Computed properties of Cu3Al2GaO6 (C2/m)

Cu3Al2GaO6 was modelled from CuGaO2 (R-3m) by replacing 66.7% of the Ga by Al in an ordered pattern.

Structure relaxed by PBEsol in the program VASP. Also run on that structure: the hybrid r2SCANh (VASP). Relaxed separately: LDA (Quantum ESPRESSO).

Computing times, on virtual CPUs of a shared Intel Xeon server
Method | k-points | One run
PBEsol (VASP) | 6×6×5 | not given
LDA (Quantum ESPRESSO) | 6×6×5 | 2 min on 6 CPUs
r2SCANh (VASP) | 3×3×3 | not given
One run is the wall time to compute the 12-atom cell from scratch, at fixed geometry with those k-points, plus any analysis of its bands, orbitals and charges, which differs between methods.

The thermal expansion is from quasi-harmonic theory to first order, for the perfect crystal. Against 85 measured crystals, PBEsol's mean coefficient was typically 8% off in insulators and 12% in metals, mostly too low, and one time in ten a quarter off or more. The phonons were computed in supercells, with k-meshes of their own.

data_Cu3Al2GaO6
_symmetry_space_group_name_H-M 'C2/m'
_symmetry_Int_Tables_number 12
_cell_length_a 5.01
_cell_length_b 8.677
_cell_length_c 5.908
_cell_angle_alpha 90
_cell_angle_beta 106.43
_cell_angle_gamma 90
loop_
_atom_site_label
_atom_site_fract_x
_atom_site_fract_y
_atom_site_fract_z
O1 0.1145 0.3278 0.3268
O2 0.0976 0 0.3267
Cu1 0 0 0
Cu2 0 0.3297 0
Al1 0 0.1667 0.5
Ga1 0 0.5 0.5

At 0 K, PBEsol finds no imaginary vibration at the zone centre. Its PBEsol energy of mixing from CuGaO2 and CuAlO2 in the R-3m structure is +5 meV/atom.

Property | PBEsol | r2SCANh | LDA
Band gap (eV) | 1.63 | 2.86 | 1.84
Formation energy (eV/atom) | −1.901 | n/a | −2.106
Volume per atom (Å³) | 10.26 | n/a | 9.93
Mean linear thermal expansion coefficient at 300 K (10⁻⁶/K) | 6.42 | n/a | n/a

In PBEsol the gap is nearly direct in this ordered cell; the valence edge is mainly Cu d; the conduction edge is mainly Cu d and O s.